Relaxed structures: NbPt2

In NbPt2, every Nb atom was replaced by Cr, Zr or Hf. Each began in the structure of NbPt2, and the atoms and the lattice relaxed within its symmetry.

NbPt2 (Immm), relaxed in SOGGA (VASP):
{"group": "Immm", "cell": {"a": 2.777, "b": 3.941, "c": 8.421}, "sites": [["Nb", "2a", 0, 0, 0], ["Pt", "4i", 0, 0, 0.3353]]}

NbPt2 (Immm), relaxed in r2SCAN+rVV10 (our DFT code):
{"group": "Immm", "cell": {"a": 2.796, "b": 3.961, "c": 8.487}, "sites": [["Nb", "2a", 0, 0, 0], ["Pt", "4i", 0, 0, 0.3355]]}

NbPt2 (Immm), relaxed in HSE06 (our DFT code):
{"group": "Immm", "cell": {"a": 2.785, "b": 3.97, "c": 8.485}, "sites": [["Nb", "2a", 0, 0, 0], ["Pt", "4i", 0, 0, 0.3356]]}

CrPt2 (Immm), not the ground state, relaxed in PBEsol (our DFT code) (doubtful):
{"group": "Immm", "cell": {"a": 2.683, "b": 3.768, "c": 8.151}, "sites": [["Cr", "2a", 0, 0, 0], ["Pt", "4i", 0, 0, 0.3394]]}

CrPt2 (Immm), not the ground state, relaxed in SOGGA (VASP) (doubtful):
{"group": "Immm", "cell": {"a": 2.672, "b": 3.757, "c": 8.112}, "sites": [["Cr", "2a", 0, 0, 0], ["Pt", "4i", 0, 0, 0.3392]]}

CrPt2 (Immm), not the ground state, relaxed in r2SCAN+rVV10 (our DFT code) (doubtful):
{"group": "Immm", "cell": {"a": 2.685, "b": 3.776, "c": 8.17}, "sites": [["Cr", "2a", 0, 0, 0], ["Pt", "4i", 0, 0, 0.3395]]}

CrPt2 (Immm), not the ground state, relaxed in HSE06 (our DFT code) (doubtful):
{"group": "Immm", "cell": {"a": 2.668, "b": 3.81, "c": 8.141}, "sites": [["Cr", "2a", 0, 0, 0], ["Pt", "4i", 0, 0, 0.3392]]}

ZrPt2 (started in Immm), relaxed in PBEsol (our DFT code):
{"group": "I4/mmm", "cell": {"a": 3.449, "c": 8.617}, "sites": [["Pt", "4e", 0, 0, 0.3386], ["Zr", "2a", 0, 0, 0]]}

ZrPt2 (started in Immm), relaxed in SOGGA (VASP):
{"group": "I4/mmm", "cell": {"a": 3.434, "c": 8.597}, "sites": [["Pt", "4e", 0, 0, 0.3382], ["Zr", "2a", 0, 0, 0]]}

ZrPt2 (started in Immm), relaxed in r2SCAN+rVV10 (our DFT code):
{"group": "I4/mmm", "cell": {"a": 3.462, "c": 8.65}, "sites": [["Pt", "4e", 0, 0, 0.3389], ["Zr", "2a", 0, 0, 0]]}

ZrPt2 (Immm), relaxed in HSE06 (our DFT code):
{"group": "Immm", "cell": {"a": 3.459, "b": 3.463, "c": 8.685}, "sites": [["Pt", "4i", 0, 0, 0.3397], ["Zr", "2a", 0, 0, 0]]}

HfPt2 (I4/mmm), relaxed in PBEsol (our DFT code):
{"group": "I4/mmm", "cell": {"a": 3.42, "c": 8.646}, "sites": [["Hf", "2a", 0, 0, 0], ["Pt", "4e", 0, 0, 0.3395]]}

HfPt2 (started in I4/mmm), relaxed in SOGGA (VASP):
{"group": "Immm", "cell": {"a": 3.397, "b": 3.403, "c": 8.62}, "sites": [["Hf", "2a", 0, 0, 0], ["Pt", "4i", 0, 0, 0.3394]]}

HfPt2 (I4/mmm), relaxed in r2SCAN+rVV10 (our DFT code):
{"group": "I4/mmm", "cell": {"a": 3.425, "c": 8.678}, "sites": [["Hf", "2a", 0, 0, 0], ["Pt", "4e", 0, 0, 0.3399]]}

HfPt2 (started in I4/mmm), relaxed in HSE06 (our DFT code):
{"group": "Immm", "cell": {"a": 3.431, "b": 3.441, "c": 8.72}, "sites": [["Hf", "2a", 0, 0, 0], ["Pt", "4i", 0, 0, 0.3405]]}

CrPt2 (Immm), held on the lattice of NbPt2, spin-polarized, relaxed in r2SCAN (our DFT code):
{"group": "Immm", "cell": {"a": 2.807, "b": 3.97, "c": 8.518}, "sites": [["Cr", "2a", 0, 0, 0], ["Pt", "4i", 0, 0, 0.3374]]}

CrPt2 (Immm), held on the lattice of NbPt2, spin-polarized, relaxed in PBEsol (our DFT code):
{"group": "Immm", "cell": {"a": 2.788, "b": 3.954, "c": 8.456}, "sites": [["Cr", "2a", 0, 0, 0], ["Pt", "4i", 0, 0, 0.3378]]}

CrPt2 (Immm), held on the lattice of NbPt2, spin-polarized, relaxed in SOGGA (VASP):
{"group": "Immm", "cell": {"a": 2.777, "b": 3.941, "c": 8.421}, "sites": [["Cr", "2a", 0, 0, 0], ["Pt", "4i", 0, 0, 0.3376]]}

CrPt2 (Immm), held on the lattice of NbPt2, spin-polarized, relaxed in r2SCAN+rVV10 (our DFT code):
{"group": "Immm", "cell": {"a": 2.796, "b": 3.962, "c": 8.487}, "sites": [["Cr", "2a", 0, 0, 0], ["Pt", "4i", 0, 0, 0.3372]]}

CrPt2 (Immm), held on the lattice of NbPt2, spin-polarized, relaxed in HSE06 (our DFT code):
{"group": "Immm", "cell": {"a": 2.785, "b": 3.97, "c": 8.485}, "sites": [["Cr", "2a", 0, 0, 0], ["Pt", "4i", 0, 0, 0.3373]]}
